Computed properties of Ba2La4Sb3O2 (I4/mmm)

The starting structure is a calculated one from the Alexandria database (agm004489616).

r2SCAN: meta-GGA DFT, gave the structure
HSE06: hybrid DFT, at the r2SCAN geometry
PBEsol: plane-wave DFT, relaxed for itself

Computing times, on virtual CPUs of a shared AMD EPYC server
Method | k-points | One run
r2SCAN | 7×7×7 | 85 s on 2 CPUs
PBEsol | 7×7×7 | 93 s on 1 CPU
r2SCAN (second run) | 7×7×7 | 83 s on 1 CPU
HSE06 | 7×7×7 | 1.7 min on 16 CPUs
One run is the wall time to compute the 11-atom cell from scratch, at fixed geometry with those k-points, plus any analysis of its bands, orbitals and charges, which differs between methods.

HSE06 tends to make a metal's bands too wide and its moments too large, so a GGA is often nearer to measurement. The density of states is a broadened average over interpolated bands, and can be 20% or more from the value at the Fermi level itself.

The crystal is tetragonal (I4/mmm). Its primitive cell in fractional coordinates:
a, b, c = 4.974, 4.974, 14.103 Å; α, β, γ = 100.16°, 79.84°, 90°
O 0.4053 0.5947 0.1893
O 0.5947 0.4053 0.8107
Sb 0 0 0
Sb 0.1677 0.8323 0.6645
Sb 0.8323 0.1677 0.3355
Ba 0.3045 0.6955 0.391
Ba 0.6955 0.3045 0.609
La 0.0788 0.4212 0.8424
La 0.9212 0.5788 0.1576
La 0.5788 0.9212 0.8424
La 0.4212 0.0788 0.1576

Property | Method and value
Formation energy (eV/atom) | r2SCAN gives −1.987, PBEsol gives −1.792
Volume per atom (Å³) | r2SCAN gives 30.72, PBEsol gives 29.47
Bulk modulus (GPa) | PBEsol gives 55
Density of states within 0.4 eV of E_F (states/eV per atom) | r2SCAN gives 0.40, HSE06 gives 0.32, PBEsol gives 0.42
Shear modulus (GPa) | PBEsol gives 29
Debye temperature from elasticity (K) | PBEsol gives 230

It has no band gap in r2SCAN, and the states at the Fermi level are mainly La d. It has none in HSE06 either.

At 0 K, PBEsol finds no imaginary vibration at the zone centre, though the machine-learned potential MACE-MPA-0 finds it unstable, with imaginary vibration in a supercell of 44 atoms (down to 36i cm⁻¹).